MgZnCd2Se4 (Pc)

MgZnCd2Se4 was derived from MgCdSe2 (P3m1; itself made from CdSe by substitution) by making a 2 + 2 superlattice of Mg and Zn (11-20) planes.

How was it computed?
PBE: plane-wave DFT (VASP), gave the structure
HSE06@PBE: hybrid DFT (GPAW), at the PBE geometry
MACE-MPA-0+D3(BJ): machine-learned potential, relaxed for itself

Computing times, on virtual CPUs of a shared server
Method | k-points | One run
PBE (VASP) | 4×4×3 | not given
HSE06@PBE (GPAW) | 2×2×2 | 4.5 min on 4 CPUs
MACE-MPA-0+D3(BJ) | n/a | under 1 s on 1 CPU
One run is the wall time to compute the 16-atom cell from scratch, at fixed geometry with those k-points, plus any analysis of its bands, orbitals and charges, which differs between methods.

Where are the atoms?
The crystal is monoclinic (Pc). Its primitive cell in POSCAR format:
MgZnCd2Se4
1.0
6.9783 -0.0007 0
-0.0007 7.3794 0
0 0 8.5415
Zn Mg Se Cd
2 2 8 4
Direct
0.4976 0.0012 0.0037
0.4976 0.5012 0.2463
0.4976 0.9981 0.4964
0.4976 0.4981 0.7536
0.8549 0.0003 0.0009
0.869 0.0011 0.4991
0.8549 0.5003 0.2491
0.869 0.5011 0.7509
0.3882 0.6742 0.0076
0.3881 0.6578 0.4928
0.3882 0.1742 0.2424
0.3881 0.1578 0.7572
0.0038 0.6692 0.003
0.0043 0.6649 0.4971
0.0038 0.1692 0.247
0.0043 0.1649 0.7529

What does the calculation predict?
Property | PBE | HSE06@PBE | MACE-MPA-0+D3(BJ)
Band gap (eV) | 1.03 | 1.86 | n/a
Formation energy (eV/atom) | −0.786 | n/a | −0.758
Volume per atom (Å³) | 27.49 | n/a | 26.64
Bulk modulus (GPa) | n/a | n/a | 49

In PBE the gap is direct in this ordered cell; the valence edge is mainly Se p; the conduction edge is mainly Se s and Cd s.

What is known of its stability?
At 0 K, MACE-MPA-0+D3(BJ) finds no imaginary vibration in a supercell of 32 atoms.